Relaxed structures: TiPdNi2Ge2

In TiPdNi2Ge2, every Pd atom was replaced by Co or Pt. Each began in the structure of TiPdNi2Ge2, and the atoms and the lattice relaxed within its symmetry.

TiPdNi2Ge2 (P4mm), spin-polarized, relaxed in PBEsol:
{"group": "P4mm", "cell": {"a": 3.626, "c": 6.206}, "sites": [["Ge", "1a", 0, 0, 0.7499], ["Ge", "1b", 0.5, 0.5, 0.2479], ["Ni", "2c", 0, 0.5, 0.996], ["Pd", "1a", 0, 0, 0.3499], ["Ti", "1b", 0.5, 0.5, 0.6602]]}

TiPdNi2Ge2 (P4mm), spin-polarized, relaxed in HISS (doubtful):
{"group": "P4mm", "cell": {"a": 3.639, "c": 6.253}, "sites": [["Ge", "1a", 0, 0, 0.7587], ["Ge", "1b", 0.5, 0.5, 0.2385], ["Ni", "2c", 0, 0.5, 0.9948], ["Pd", "1a", 0, 0, 0.3574], ["Ti", "1b", 0.5, 0.5, 0.6559]]}

TiPdNi2Ge2 (P4mm), spin-polarized, relaxed in HSE06:
{"group": "P4mm", "cell": {"a": 3.648, "c": 6.257}, "sites": [["Ge", "1a", 0, 0, 0.7554], ["Ge", "1b", 0.5, 0.5, 0.2427], ["Ni", "2c", 0, 0.5, 0.9939], ["Pd", "1a", 0, 0, 0.3562], ["Ti", "1b", 0.5, 0.5, 0.6579]]}

TiCoNi2Ge2 (P4mm), spin-polarized, relaxed in HISS:
{"group": "P4mm", "cell": {"a": 3.667, "c": 6.1}, "sites": [["Co", "1a", 0, 0, 0.3234], ["Ge", "1a", 0, 0, 0.7457], ["Ge", "1b", 0.5, 0.5, 0.2518], ["Ni", "2c", 0, 0.5, 0.004], ["Ti", "1b", 0.5, 0.5, 0.6712]]}

TiCoNi2Ge2 (P4mm), spin-polarized, relaxed in HSE06:
{"group": "P4mm", "cell": {"a": 3.659, "c": 6.136}, "sites": [["Co", "1a", 0, 0, 0.3248], ["Ge", "1a", 0, 0, 0.7435], ["Ge", "1b", 0.5, 0.5, 0.2536], ["Ni", "2c", 0, 0.5, 0.0037], ["Ti", "1b", 0.5, 0.5, 0.6706]]}

TiPtNi2Ge2 (P4mm), relaxed in PBEsol:
{"group": "P4mm", "cell": {"a": 3.645, "c": 6.145}, "sites": [["Ge", "1a", 0, 0, 0.7521], ["Ge", "1b", 0.5, 0.5, 0.2469], ["Ni", "2c", 0, 0.5, 0.996], ["Pt", "1a", 0, 0, 0.351], ["Ti", "1b", 0.5, 0.5, 0.6581]]}

TiPtNi2Ge2 (P4mm), relaxed in HISS:
{"group": "P4mm", "cell": {"a": 3.642, "c": 6.129}, "sites": [["Ge", "1a", 0, 0, 0.7563], ["Ge", "1b", 0.5, 0.5, 0.243], ["Ni", "2c", 0, 0.5, 0.9971], ["Pt", "1a", 0, 0, 0.3543], ["Ti", "1b", 0.5, 0.5, 0.6521]]}

TiPtNi2Ge2 (P4mm), relaxed in HSE06:
{"group": "P4mm", "cell": {"a": 3.65, "c": 6.181}, "sites": [["Ge", "1a", 0, 0, 0.7547], ["Ge", "1b", 0.5, 0.5, 0.244], ["Ni", "2c", 0, 0.5, 0.9961], ["Pt", "1a", 0, 0, 0.3545], ["Ti", "1b", 0.5, 0.5, 0.6545]]}

TiCoNi2Ge2 (P4mm), held on the lattice of TiPdNi2Ge2, spin-polarized, relaxed in r2SCAN:
{"group": "P4mm", "cell": {"a": 3.662, "c": 6.211}, "sites": [["Co", "1a", 0, 0, 0.342], ["Ge", "1a", 0, 0, 0.7471], ["Ge", "1b", 0.5, 0.5, 0.2494], ["Ni", "2c", 0, 0.5, 0.9996], ["Ti", "1b", 0.5, 0.5, 0.6623]]}

TiCoNi2Ge2 (P4mm), held on the lattice of TiPdNi2Ge2, spin-polarized, relaxed in PBEsol:
{"group": "P4mm", "cell": {"a": 3.626, "c": 6.206}, "sites": [["Co", "1a", 0, 0, 0.3396], ["Ge", "1a", 0, 0, 0.7384], ["Ge", "1b", 0.5, 0.5, 0.2554], ["Ni", "2c", 0, 0.5, 0.0011], ["Ti", "1b", 0.5, 0.5, 0.6644]]}

TiCoNi2Ge2 (P4mm), held on the lattice of TiPdNi2Ge2, spin-polarized, relaxed in HISS:
{"group": "P4mm", "cell": {"a": 3.639, "c": 6.254}, "sites": [["Co", "1a", 0, 0, 0.3242], ["Ge", "1a", 0, 0, 0.7468], ["Ge", "1b", 0.5, 0.5, 0.2512], ["Ni", "2c", 0, 0.5, 0.0046], ["Ti", "1b", 0.5, 0.5, 0.6686]]}

TiCoNi2Ge2 (P4mm), held on the lattice of TiPdNi2Ge2, spin-polarized, relaxed in HSE06:
{"group": "P4mm", "cell": {"a": 3.649, "c": 6.256}, "sites": [["Co", "1a", 0, 0, 0.3245], ["Ge", "1a", 0, 0, 0.7449], ["Ge", "1b", 0.5, 0.5, 0.2533], ["Ni", "2c", 0, 0.5, 0.0042], ["Ti", "1b", 0.5, 0.5, 0.6688]]}
